Relaxed structures: C28H20N2O4

Hydrostatic pressure was applied to C28H20N2O4. The atoms and the lattice relaxed at each pressure.

C28H20N2O4 (C2/c), relaxed in r2SCAN+D3(BJ):
{"group": "C2/c", "cell": {"a": 23.283, "b": 5.301, "c": 17.299, "beta": 110.42}, "sites": [["C", "8f", 0.0001, 0.0711, 0.9654], ["C", "8f", 0.034, 0.4802, 0.8581], ["C", "8f", 0.0452, 0.2569, 0.992], ["C", "8f", 0.046, 0.0282, 0.107], ["C", "8f", 0.0602, 0.4376, 0.9417], ["C", "8f", 0.0657, 0.3134, 0.3399], ["C", "8f", 0.109, 0.2436, 0.4128], ["C", "8f", 0.1203, 0.3863, 0.1324], ["C", "8f", 0.1839, 0.3276, 0.133], ["C", "8f", 0.1966, 0.2696, 0.8608], ["C", "8f", 0.1969, 0.1119, 0.0965], ["C", "8f", 0.2094, 0.0551, 0.8233], ["C", "8f", 0.2312, 0.4942, 0.1731], ["C", "8f", 0.2437, 0.4354, 0.9011], ["H", "8f", 0.0035, 0.3712, 0.6828], ["H", "8f", 0.0578, 0.223, 0.2812], ["H", "8f", 0.1098, 0.4151, 0.6186], ["H", "8f", 0.118, 0.3523, 0.1935], ["H", "8f", 0.1436, 0.0985, 0.4295], ["H", "8f", 0.1501, 0.3084, 0.8573], ["H", "8f", 0.1608, 0.0217, 0.5669], ["H", "8f", 0.1726, 0.0725, 0.2906], ["H", "8f", 0.2216, 0.3382, 0.7023], ["H", "8f", 0.2343, 0.3958, 0.4298], ["N", "8f", 0.0723, 0.2323, 0.0765], ["O", "8f", 0.0636, 0.0297, 0.6802], ["O", "8f", 0.1066, 0.3922, 0.4754]]}

C28H20N2O4 (C2/c), relaxed in rVV10:
{"group": "C2/c", "cell": {"a": 23.406, "b": 5.29, "c": 17.296, "beta": 110.31}, "sites": [["C", "8f", 0.0002, 0.0719, 0.9654], ["C", "8f", 0.0348, 0.4827, 0.8576], ["C", "8f", 0.0456, 0.258, 0.9922], ["C", "8f", 0.0461, 0.0249, 0.1074], ["C", "8f", 0.0606, 0.4401, 0.9417], ["C", "8f", 0.0662, 0.3085, 0.3391], ["C", "8f", 0.1092, 0.2363, 0.4124], ["C", "8f", 0.1215, 0.385, 0.1336], ["C", "8f", 0.1848, 0.3256, 0.1331], ["C", "8f", 0.1958, 0.2748, 0.8611], ["C", "8f", 0.1975, 0.1085, 0.0958], ["C", "8f", 0.2083, 0.0588, 0.8229], ["C", "8f", 0.2324, 0.4921, 0.1737], ["C", "8f", 0.2432, 0.4402, 0.9022], ["H", "8f", 0.0024, 0.3715, 0.6836], ["H", "8f", 0.0583, 0.2178, 0.28], ["H", "8f", 0.111, 0.414, 0.6206], ["H", "8f", 0.1195, 0.3488, 0.1953], ["H", "8f", 0.1435, 0.089, 0.4291], ["H", "8f", 0.1493, 0.3153, 0.8576], ["H", "8f", 0.1612, 0.0257, 0.5661], ["H", "8f", 0.1712, 0.0679, 0.2895], ["H", "8f", 0.223, 0.339, 0.7034], ["H", "8f", 0.234, 0.3898, 0.4315], ["N", "8f", 0.0729, 0.2316, 0.0772], ["O", "8f", 0.0636, 0.0363, 0.6813], ["O", "8f", 0.107, 0.3862, 0.476]]}

C28H20N2O4 (C2/c), relaxed in HSE06+D3(BJ):
{"group": "C2/c", "cell": {"a": 23.42, "b": 5.33, "c": 17.375, "beta": 110.54}, "sites": [["C", "8f", 0.0002, 0.0702, 0.9655], ["C", "8f", 0.0346, 0.4723, 0.8586], ["C", "8f", 0.0452, 0.2521, 0.9918], ["C", "8f", 0.046, 0.0288, 0.1064], ["C", "8f", 0.0604, 0.4316, 0.9418], ["C", "8f", 0.066, 0.3222, 0.3406], ["C", "8f", 0.1087, 0.2528, 0.4134], ["C", "8f", 0.1201, 0.3801, 0.1313], ["C", "8f", 0.1833, 0.3234, 0.1322], ["C", "8f", 0.1964, 0.1103, 0.0958], ["C", "8f", 0.198, 0.2716, 0.8612], ["C", "8f", 0.2108, 0.0596, 0.8238], ["C", "8f", 0.2302, 0.4884, 0.1724], ["C", "8f", 0.2446, 0.436, 0.9016], ["H", "8f", 0.0026, 0.3635, 0.6822], ["H", "8f", 0.0582, 0.2323, 0.2822], ["H", "8f", 0.1095, 0.4225, 0.6177], ["H", "8f", 0.118, 0.3461, 0.1921], ["H", "8f", 0.1429, 0.108, 0.4299], ["H", "8f", 0.1518, 0.3094, 0.8575], ["H", "8f", 0.1606, 0.0226, 0.566], ["H", "8f", 0.1744, 0.0672, 0.2908], ["H", "8f", 0.2207, 0.3455, 0.7017], ["H", "8f", 0.2351, 0.3966, 0.4302], ["N", "8f", 0.0724, 0.2277, 0.0759], ["O", "8f", 0.0631, 0.0278, 0.679], ["O", "8f", 0.106, 0.3997, 0.475]]}

C28H20N2O4 (C2/c), at 1.5 GPa, relaxed in r2SCAN+D3(BJ) (doubtful: two programs disagree under rVV10):
{"group": "C2/c", "cell": {"a": 22.89, "b": 5.18, "c": 16.552, "beta": 108.99}, "sites": [["C", "8f", 0.0001, 0.0784, 0.5349], ["C", "8f", 0.0333, 0.4918, 0.3573], ["C", "8f", 0.0463, 0.263, 0.9935], ["C", "8f", 0.0477, 0.0103, 0.1095], ["C", "8f", 0.0614, 0.4534, 0.9426], ["C", "8f", 0.0653, 0.2789, 0.3385], ["C", "8f", 0.1106, 0.2181, 0.4128], ["C", "8f", 0.1231, 0.3756, 0.1379], ["C", "8f", 0.1866, 0.3132, 0.1352], ["C", "8f", 0.1935, 0.2937, 0.8629], ["C", "8f", 0.199, 0.0907, 0.0969], ["C", "8f", 0.2057, 0.0726, 0.8235], ["C", "8f", 0.2347, 0.4819, 0.1748], ["C", "8f", 0.2415, 0.4605, 0.9034], ["H", "8f", 0.0056, 0.403, 0.6841], ["H", "8f", 0.0564, 0.1775, 0.2789], ["H", "8f", 0.1132, 0.4202, 0.626], ["H", "8f", 0.1206, 0.3369, 0.2015], ["H", "8f", 0.146, 0.0724, 0.4298], ["H", "8f", 0.1468, 0.3356, 0.8608], ["H", "8f", 0.1623, 0.0455, 0.5686], ["H", "8f", 0.1682, 0.0549, 0.2904], ["H", "8f", 0.2255, 0.346, 0.7055], ["H", "8f", 0.2326, 0.3658, 0.4337], ["N", "8f", 0.0743, 0.2244, 0.0798], ["O", "8f", 0.0663, 0.063, 0.6841], ["O", "8f", 0.1093, 0.3789, 0.4767]]}

C28H20N2O4 (C2/c), at 1.5 GPa, relaxed in rVV10 (doubtful: two programs disagree under rVV10):
{"group": "C2/c", "cell": {"a": 23.062, "b": 5.179, "c": 16.623, "beta": 109.11}, "sites": [["C", "8f", 0, 0.0787, 0.5349], ["C", "8f", 0.0337, 0.4901, 0.3569], ["C", "8f", 0.0464, 0.264, 0.9935], ["C", "8f", 0.0476, 0.0091, 0.1097], ["C", "8f", 0.0616, 0.4546, 0.9425], ["C", "8f", 0.0656, 0.2759, 0.3382], ["C", "8f", 0.1109, 0.2137, 0.4125], ["C", "8f", 0.1239, 0.3767, 0.1386], ["C", "8f", 0.1871, 0.3134, 0.1352], ["C", "8f", 0.1934, 0.2965, 0.8635], ["C", "8f", 0.199, 0.0902, 0.0961], ["C", "8f", 0.2051, 0.0749, 0.8232], ["C", "8f", 0.2354, 0.4815, 0.1751], ["C", "8f", 0.2417, 0.4626, 0.9046], ["H", "8f", 0.0051, 0.4036, 0.6847], ["H", "8f", 0.0568, 0.1744, 0.2782], ["H", "8f", 0.114, 0.4173, 0.6268], ["H", "8f", 0.1218, 0.338, 0.2027], ["H", "8f", 0.1463, 0.0672, 0.4294], ["H", "8f", 0.1468, 0.3398, 0.8614], ["H", "8f", 0.1621, 0.0462, 0.5677], ["H", "8f", 0.1673, 0.0515, 0.2895], ["H", "8f", 0.2266, 0.3451, 0.7062], ["H", "8f", 0.2332, 0.3629, 0.4356], ["N", "8f", 0.0745, 0.2252, 0.0803], ["O", "8f", 0.0661, 0.0672, 0.6847], ["O", "8f", 0.1097, 0.3754, 0.4772]]}

C28H20N2O4 (C2/c), at 1.5 GPa, relaxed in HSE06+D3(BJ):
{"group": "C2/c", "cell": {"a": 22.947, "b": 5.189, "c": 16.616, "beta": 109.15}, "sites": [["C", "8f", 0.0001, 0.0773, 0.9651], ["C", "8f", 0.0343, 0.4993, 0.3574], ["C", "8f", 0.0463, 0.26, 0.9934], ["C", "8f", 0.0474, 0.0128, 0.1092], ["C", "8f", 0.0618, 0.4494, 0.9425], ["C", "8f", 0.066, 0.2862, 0.3388], ["C", "8f", 0.1105, 0.2234, 0.4131], ["C", "8f", 0.1228, 0.3735, 0.1372], ["C", "8f", 0.1862, 0.3129, 0.1348], ["C", "8f", 0.1944, 0.2918, 0.8632], ["C", "8f", 0.1987, 0.0922, 0.0965], ["C", "8f", 0.2066, 0.0727, 0.8237], ["C", "8f", 0.234, 0.4807, 0.1746], ["C", "8f", 0.2421, 0.4583, 0.9035], ["H", "8f", 0.0041, 0.3934, 0.684], ["H", "8f", 0.0574, 0.1864, 0.2792], ["H", "8f", 0.1128, 0.4227, 0.6254], ["H", "8f", 0.1206, 0.3352, 0.2006], ["H", "8f", 0.1454, 0.0762, 0.43], ["H", "8f", 0.1478, 0.3334, 0.8609], ["H", "8f", 0.1621, 0.0438, 0.568], ["H", "8f", 0.1693, 0.0548, 0.2906], ["H", "8f", 0.2248, 0.3478, 0.7053], ["H", "8f", 0.2332, 0.3686, 0.4337], ["N", "8f", 0.0742, 0.2227, 0.0795], ["O", "8f", 0.0653, 0.0589, 0.6833], ["O", "8f", 0.1087, 0.3817, 0.4764]]}

C28H20N2O4 (C2/c), at 3 GPa, relaxed in r2SCAN+D3(BJ) (doubtful: two programs disagree under rVV10):
{"group": "C2/c", "cell": {"a": 22.567, "b": 5.278, "c": 15.467, "beta": 106.66}, "sites": [["C", "8f", 0.0007, 0.0867, 0.5349], ["C", "8f", 0.032, 0.4685, 0.3585], ["C", "8f", 0.0467, 0.261, 0.9964], ["C", "8f", 0.0498, 0.0181, 0.6126], ["C", "8f", 0.0616, 0.4599, 0.9458], ["C", "8f", 0.0638, 0.2536, 0.3407], ["C", "8f", 0.1104, 0.2082, 0.4173], ["C", "8f", 0.1249, 0.3432, 0.1469], ["C", "8f", 0.1883, 0.2878, 0.1387], ["C", "8f", 0.1915, 0.3112, 0.8665], ["C", "8f", 0.2021, 0.0631, 0.1021], ["C", "8f", 0.2051, 0.089, 0.828], ["C", "8f", 0.235, 0.4624, 0.1732], ["C", "8f", 0.2383, 0.4841, 0.9023], ["H", "8f", 0.0079, 0.4355, 0.6842], ["H", "8f", 0.0538, 0.1386, 0.2808], ["H", "8f", 0.1148, 0.4555, 0.6388], ["H", "8f", 0.1224, 0.2942, 0.2142], ["H", "8f", 0.1444, 0.3491, 0.8663], ["H", "8f", 0.1457, 0.0654, 0.4359], ["H", "8f", 0.1666, 0.0789, 0.5795], ["H", "8f", 0.1685, 0.0425, 0.298], ["H", "8f", 0.2247, 0.364, 0.703], ["H", "8f", 0.2285, 0.3403, 0.4314], ["N", "8f", 0.0762, 0.2011, 0.0848], ["O", "8f", 0.0694, 0.1098, 0.6885], ["O", "8f", 0.1102, 0.3806, 0.482]]}

C28H20N2O4 (C2/c), at 3 GPa, relaxed in rVV10 (doubtful: two programs disagree under rVV10):
{"group": "C2/c", "cell": {"a": 22.721, "b": 5.322, "c": 15.353, "beta": 106.17}, "sites": [["C", "8f", 0.0007, 0.0881, 0.5348], ["C", "8f", 0.0321, 0.4657, 0.3585], ["C", "8f", 0.0468, 0.2603, 0.9969], ["C", "8f", 0.05, 0.0245, 0.6129], ["C", "8f", 0.0616, 0.4604, 0.9462], ["C", "8f", 0.0634, 0.2498, 0.3407], ["C", "8f", 0.1099, 0.2051, 0.4177], ["C", "8f", 0.1256, 0.3362, 0.1485], ["C", "8f", 0.1886, 0.2829, 0.1385], ["C", "8f", 0.1913, 0.3146, 0.8678], ["C", "8f", 0.2027, 0.0582, 0.1018], ["C", "8f", 0.2052, 0.0925, 0.8293], ["C", "8f", 0.235, 0.4584, 0.1723], ["C", "8f", 0.2378, 0.4882, 0.9034], ["H", "8f", 0.0076, 0.4386, 0.6845], ["H", "8f", 0.0532, 0.1327, 0.2806], ["H", "8f", 0.1153, 0.4626, 0.6419], ["H", "8f", 0.1235, 0.2837, 0.2167], ["H", "8f", 0.1442, 0.3521, 0.8676], ["H", "8f", 0.1448, 0.0615, 0.4364], ["H", "8f", 0.1677, 0.0852, 0.5801], ["H", "8f", 0.1688, 0.0392, 0.2993], ["H", "8f", 0.2245, 0.3676, 0.7019], ["H", "8f", 0.2277, 0.3361, 0.4325], ["N", "8f", 0.0767, 0.1962, 0.0857], ["O", "8f", 0.0698, 0.1216, 0.6892], ["O", "8f", 0.1101, 0.3797, 0.4832]]}

C28H20N2O4 (C2/c), at 3 GPa, relaxed in HSE06+D3(BJ):
{"group": "C2/c", "cell": {"a": 22.6, "b": 5.243, "c": 15.634, "beta": 107.06}, "sites": [["C", "8f", 0.0003, 0.0854, 0.535], ["C", "8f", 0.0332, 0.4749, 0.3584], ["C", "8f", 0.0468, 0.2602, 0.996], ["C", "8f", 0.0492, 0.013, 0.6122], ["C", "8f", 0.0622, 0.4582, 0.9454], ["C", "8f", 0.0649, 0.2593, 0.3404], ["C", "8f", 0.1108, 0.2105, 0.4169], ["C", "8f", 0.1246, 0.3462, 0.1454], ["C", "8f", 0.1879, 0.2902, 0.1382], ["C", "8f", 0.1923, 0.3098, 0.8664], ["C", "8f", 0.2013, 0.0662, 0.101], ["C", "8f", 0.2055, 0.0884, 0.8274], ["C", "8f", 0.2348, 0.4635, 0.1737], ["C", "8f", 0.2393, 0.4817, 0.903], ["H", "8f", 0.0062, 0.4259, 0.6843], ["H", "8f", 0.0553, 0.1467, 0.2804], ["H", "8f", 0.1146, 0.4512, 0.6373], ["H", "8f", 0.1222, 0.2988, 0.2122], ["H", "8f", 0.1453, 0.3487, 0.8661], ["H", "8f", 0.1459, 0.0657, 0.435], ["H", "8f", 0.1656, 0.075, 0.5772], ["H", "8f", 0.1687, 0.0426, 0.2968], ["H", "8f", 0.2249, 0.3629, 0.704], ["H", "8f", 0.2297, 0.3427, 0.4325], ["N", "8f", 0.0758, 0.2035, 0.0842], ["O", "8f", 0.0682, 0.1022, 0.6876], ["O", "8f", 0.11, 0.3803, 0.481]]}
